Crystal record: La2Pd3IrSn4 (P4mm)

This crystal was built from La2Pd3IrGe4 (P4mm) by replacing Ge by Sn.

How was it computed?
PBE: plane-wave DFT (VASP), gave the structure
PET-MAD-S 1.6: machine-learned potential, relaxed for itself
r2SCAN: meta-GGA DFT (VASP), at the PBE geometry

Computing times, on virtual CPUs of a shared server
Method | k-points | One run
PBE (VASP) | 7×7×3 | 2.6 min on 4 CPUs
r2SCAN (VASP) | 7×7×3 | 20 min on 2 CPUs
PET-MAD-S 1.6 | n/a | under 1 s on 1 CPU
One run is the wall time to compute the 10-atom cell from scratch, at fixed geometry with those k-points, plus any analysis of its bands, orbitals and charges, which differs between methods.

The density of states is a broadened average over interpolated bands, and can be 20% or more from the value at the Fermi level itself.

Where are the atoms?
{"space_group": "P4mm (No. 99)", "abc_angstrom": [4.635, 4.635, 10.702], "angles": [90, 90, 90], "sites": [["Sn", "1b", 0.5, 0.5, 0.8715], ["Sn", "1a", 0, 0, 0.1259], ["Sn", "2c", 0, 0.5, 0.5015], ["Pd", "1a", 0, 0, 0.3707], ["Pd", "2c", 0, 0.5, 0.0001], ["La", "1b", 0.5, 0.5, 0.2501], ["La", "1a", 0, 0, 0.7501], ["Ir", "1b", 0.5, 0.5, 0.6285]]}

What does the calculation predict?
Method | Formation energy (eV/atom) | Volume per atom (Å³) | Density of states at E_F (states/eV per atom)
PBE | −0.765 | 22.99 | 0.62
PET-MAD-S 1.6 | −0.826 | 22.52 | n/a
r2SCAN | n/a | n/a | 0.54

It has no band gap in PBE.

What is known of its stability?
At 0 K, PET-MAD-S 1.6 finds a vibration that is very soft or unstable.